Crystal record: Zr3Ti5Au2Ag2 (Imm2)

Zr3Ti5Au2Ag2 was built from Zr4AuAg (P4/mmm) by replacing 62.5% of the Zr by Ti in an ordered pattern.

Method
r2SCAN: meta-GGA DFT (VASP), gave the structure
PBEsol: plane-wave DFT (Quantum ESPRESSO), relaxed for itself
PET-OMat-S: machine-learned potential, relaxed for itself
TM: meta-GGA DFT (VASP), at the r2SCAN geometry

Computing times, on virtual CPUs of a shared Intel Xeon server
Method | k-points | One run
r2SCAN (VASP) | 6×6×6 | not given
PBEsol (Quantum ESPRESSO) | 6×6×6 | 7.8 min on 16 CPUs
TM (VASP) | 6×6×6 | not given
PET-OMat-S | n/a | under 1 s on 1 CPU
One run is the wall time to compute the 12-atom cell from scratch, at fixed geometry with those k-points, plus any analysis of its bands, orbitals and charges, which differs between methods.

TM is Tao and Mo's meta-GGA, which comes from an expansion of the density matrix. The density of states is a broadened average over interpolated bands, and can be 20% or more from the value at the Fermi level itself.

Properties
Property | Method and value
Formation energy (eV/atom) | r2SCAN gives −0.217, PBEsol gives −0.218, PET-OMat-S gives −0.217
Volume per atom (Å³) | r2SCAN gives 18.67, PBEsol gives 18.10, PET-OMat-S gives 18.90
Bulk modulus (GPa) | PET-OMat-S gives 109
Density of states within 0.4 eV of E_F (states/eV per atom) | r2SCAN gives 0.71, PBEsol gives 0.80, TM gives 0.77

It has no band gap in r2SCAN.

Stability
At 0 K, PET-OMat-S finds no imaginary vibration in a supercell of 48 atoms. Its r2SCAN energy of mixing from Zr4AuAg and Ti4AuAg in the P4/mmm structure is +30 meV/atom.

Structure
The crystal is orthorhombic (Imm2). Its primitive cell in POSCAR format:
Zr3Ti5Au2Ag2
1.0
-3.0856 3.0856 0
-3.096 -3.096 0
3.0908 0.0052 11.7249
Ti Zr Ag Au
5 3 2 2
Direct
0.1618 0.1618 0.3236
0.8337 0.8337 0.6674
0.0839 0.5839 0.1678
0.5831 0.0831 0.1662
0.4156 0.9156 0.8312
0.6664 0.6664 0.3328
0.3292 0.3292 0.6583
0.9198 0.4198 0.8396
0.0058 0.0058 0.0117
0.506 0.506 0.012
0.2484 0.7484 0.4969
0.7462 0.2462 0.4924